Cubic InB3P4 from first principles

InB3P4 was derived from GaP (F-43m) by replacing 25% of the Ga by In in an ordered pattern, then replacing Ga by B.

Method
PBEsol: plane-wave DFT (VASP), gave the structure
HSEsol: hybrid DFT (VASP), at the PBEsol geometry
PET-OMAD-S: machine-learned potential, relaxed for itself
SCAN: meta-GGA DFT (GPAW), relaxed for itself

Computing times, on virtual CPUs of a shared server
Method | k-points | One run
PBEsol (VASP) | 5×5×5 | not given
SCAN (GPAW) | 5×5×5 | 41 s on 2 CPUs
HSEsol (VASP) | 3×3×3 | not given
PET-OMAD-S | n/a | under 1 s on 1 CPU
One run is the wall time to compute the 8-atom cell from scratch, at fixed geometry with those k-points, plus any analysis of its bands, orbitals and charges, which differs between methods.

The formation energy's elemental references include orthorhombic P.

Structure
The crystal is cubic, P-43m (No. 215), with a = 4.889 Å. Its sites are P 4e (0.277, 0.277, 0.723); In 1a (0, 0, 0); B 3c (0, 1/2, 1/2). In has 4 P at 2.34 Å; B has 4 P at 2.05 Å.

Stability
At 0 K, PBEsol finds no imaginary vibration at the zone centre. In PBEsol it is unstable against its elements.

Properties
Property | PBEsol | HSEsol | PET-OMAD-S | SCAN
Band gap (eV) | 0.00 | 0.50 | n/a | 0.22
Formation energy (eV/atom) | 0.037 | n/a | 0.018 | n/a
Volume per atom (Å³) | 14.61 | n/a | 14.62 | 14.74
Bulk modulus (GPa) | 125 | n/a | 125 | n/a
Highest TO phonon at Γ (cm⁻¹) | 644 | n/a | 656 | n/a

It has no band gap in PBEsol.